Relaxed structures: Sr4AsSbBr2

In Sr4AsSbBr2, a fraction x of the Sr atoms was replaced by Ba. Every composition used one cell of 8 atoms with 4 of these sites, and the atoms and the lattice relaxed.

Sr4AsSbBr2 (P2/m), relaxed in vdW-DF3-opt1 (Quantum ESPRESSO):
{"group": "P2/m", "cell": {"a": 7.741, "b": 4.611, "c": 8.006, "beta": 110.18}, "sites": [["As", "1f", 0, 0.5, 0.5], ["Br", "1e", 0.5, 0.5, 0], ["Br", "1g", 0.5, 0, 0.5], ["Sb", "1a", 0, 0, 0], ["Sr", "2m", 0.2209, 0, 0.7317], ["Sr", "2n", 0.225, 0.5, 0.2519]]}

Sr4AsSbBr2 (P2/m), relaxed in B1WC (VASP):
{"group": "P2/m", "cell": {"a": 7.787, "b": 4.62, "c": 8.031, "beta": 110.14}, "sites": [["As", "1f", 0, 0.5, 0.5], ["Br", "1e", 0.5, 0.5, 0], ["Br", "1g", 0.5, 0, 0.5], ["Sb", "1a", 0, 0, 0], ["Sr", "2m", 0.2188, 0, 0.7309], ["Sr", "2n", 0.2226, 0.5, 0.2517]]}

Sr4AsSbBr2 (P2/m), relaxed in optB88-vdW (SIESTA):
{"group": "P2/m", "cell": {"a": 7.848, "b": 4.665, "c": 8.097, "beta": 110.14}, "sites": [["As", "1f", 0, 0.5, 0.5], ["Br", "1e", 0.5, 0.5, 0], ["Br", "1g", 0.5, 0, 0.5], ["Sb", "1a", 0, 0, 0], ["Sr", "2m", 0.2194, 0, 0.7312], ["Sr", "2n", 0.223, 0.5, 0.2513]]}

BaSr3AsSbBr2 (Pm), relaxed in PBEsol (our DFT code):
{"group": "Pm", "cell": {"a": 7.878, "b": 4.659, "c": 8.192, "beta": 111.36}, "sites": [["As", "1b", 0.9927, 0.5, 0.5011], ["Ba", "1a", 0.758, 0, 0.2541], ["Br", "1a", 0.4994, 0, 0.5171], ["Br", "1b", 0.5005, 0.5, 0.958], ["Sb", "1a", 0.0206, 0, 0.0098], ["Sr", "1a", 0.2183, 0, 0.7296], ["Sr", "1b", 0.2213, 0.5, 0.2724], ["Sr", "1b", 0.7893, 0.5, 0.7578]]}

BaSr3AsSbBr2 (Pm), relaxed in HSE06 (VASP):
{"group": "Pm", "cell": {"a": 8.082, "b": 4.72, "c": 8.307, "beta": 111.34}, "sites": [["As", "1b", 0.9932, 0.5, 0.5027], ["Ba", "1a", 0.7636, 0, 0.2561], ["Br", "1a", 0.4973, 0, 0.5136], ["Br", "1b", 0.503, 0.5, 0.9571], ["Sb", "1a", 0.02, 0, 0.0096], ["Sr", "1a", 0.2146, 0, 0.7296], ["Sr", "1b", 0.2147, 0.5, 0.2721], ["Sr", "1b", 0.7937, 0.5, 0.7592]]}

Ba2Sr2AsSbBr2 (P2/m), relaxed in PBEsol (our DFT code):
{"group": "P2/m", "cell": {"a": 8.023, "b": 4.729, "c": 8.184, "beta": 109.1}, "sites": [["As", "1f", 0, 0.5, 0.5], ["Ba", "2n", 0.2382, 0.5, 0.2515], ["Br", "1e", 0.5, 0.5, 0], ["Br", "1g", 0.5, 0, 0.5], ["Sb", "1a", 0, 0, 0], ["Sr", "2m", 0.2071, 0, 0.7255]]}

Ba2Sr2AsSbBr2 (P2/m), relaxed in vdW-DF3-opt1 (Quantum ESPRESSO):
{"group": "P2/m", "cell": {"a": 8.0, "b": 4.738, "c": 8.196, "beta": 109.26}, "sites": [["As", "1f", 0, 0.5, 0.5], ["Ba", "2n", 0.2389, 0.5, 0.2519], ["Br", "1e", 0.5, 0.5, 0], ["Br", "1g", 0.5, 0, 0.5], ["Sb", "1a", 0, 0, 0], ["Sr", "2m", 0.2088, 0, 0.7265]]}

Ba2Sr2AsSbBr2 (P2/m), relaxed in B1WC (VASP):
{"group": "P2/m", "cell": {"a": 8.032, "b": 4.735, "c": 8.202, "beta": 109.05}, "sites": [["As", "1f", 0, 0.5, 0.5], ["Ba", "2n", 0.2375, 0.5, 0.251], ["Br", "1e", 0.5, 0.5, 0], ["Br", "1g", 0.5, 0, 0.5], ["Sb", "1a", 0, 0, 0], ["Sr", "2m", 0.2059, 0, 0.725]]}

Ba2Sr2AsSbBr2 (P2/m), relaxed in optB88-vdW (SIESTA):
{"group": "P2/m", "cell": {"a": 8.088, "b": 4.789, "c": 8.283, "beta": 109.28}, "sites": [["As", "1f", 0, 0.5, 0.5], ["Ba", "2n", 0.237, 0.5, 0.2515], ["Br", "1e", 0.5, 0.5, 0], ["Br", "1g", 0.5, 0, 0.5], ["Sb", "1a", 0, 0, 0], ["Sr", "2m", 0.2083, 0, 0.7266]]}

Ba3SrAsSbBr2 (Pm), relaxed in PBEsol (our DFT code):
{"group": "Pm", "cell": {"a": 8.083, "b": 4.776, "c": 8.267, "beta": 109.53}, "sites": [["As", "1b", 0.9972, 0.5, 0.4994], ["Ba", "1a", 0.2239, 0, 0.7346], ["Ba", "1b", 0.2284, 0.5, 0.2486], ["Ba", "1b", 0.7595, 0.5, 0.7436], ["Br", "1a", 0.5039, 0, 0.4857], ["Br", "1b", 0.5079, 0.5, 0.0143], ["Sb", "1a", 0.9903, 0, 0.9984], ["Sr", "1a", 0.789, 0, 0.2754]]}

Ba3SrAsSbBr2 (Pm), relaxed in HSE06 (VASP):
{"group": "Pm", "cell": {"a": 8.281, "b": 4.844, "c": 8.383, "beta": 109.22}, "sites": [["As", "1b", 0.9969, 0.5, 0.4987], ["Ba", "1a", 0.2184, 0, 0.7331], ["Ba", "1b", 0.2244, 0.5, 0.2471], ["Ba", "1b", 0.7654, 0.5, 0.7464], ["Br", "1a", 0.5043, 0, 0.4873], ["Br", "1b", 0.504, 0.5, 0.0093], ["Sb", "1a", 0.991, 0, 0.9997], ["Sr", "1a", 0.7955, 0, 0.2784]]}

Ba4AsSbBr2 (P2/m), relaxed in PBEsol (our DFT code):
{"group": "P2/m", "cell": {"a": 8.198, "b": 4.822, "c": 8.368, "beta": 109.91}, "sites": [["As", "1f", 0, 0.5, 0.5], ["Ba", "2m", 0.2253, 0, 0.7334], ["Ba", "2n", 0.2299, 0.5, 0.2532], ["Br", "1e", 0.5, 0.5, 0], ["Br", "1g", 0.5, 0, 0.5], ["Sb", "1a", 0, 0, 0]]}

Ba4AsSbBr2 (P2/m), relaxed in B1WC (VASP):
{"group": "P2/m", "cell": {"a": 8.206, "b": 4.828, "c": 8.387, "beta": 109.94}, "sites": [["As", "1f", 0, 0.5, 0.5], ["Ba", "2m", 0.2245, 0, 0.7331], ["Ba", "2n", 0.2287, 0.5, 0.253], ["Br", "1e", 0.5, 0.5, 0], ["Br", "1g", 0.5, 0, 0.5], ["Sb", "1a", 0, 0, 0]]}

Ba4AsSbBr2 (P2/m), relaxed in HSE06 (VASP):
{"group": "P2/m", "cell": {"a": 8.401, "b": 4.89, "c": 8.488, "beta": 109.74}, "sites": [["As", "1f", 0, 0.5, 0.5], ["Ba", "2m", 0.2202, 0, 0.7317], ["Ba", "2n", 0.2242, 0.5, 0.2517], ["Br", "1e", 0.5, 0.5, 0], ["Br", "1g", 0.5, 0, 0.5], ["Sb", "1a", 0, 0, 0]]}
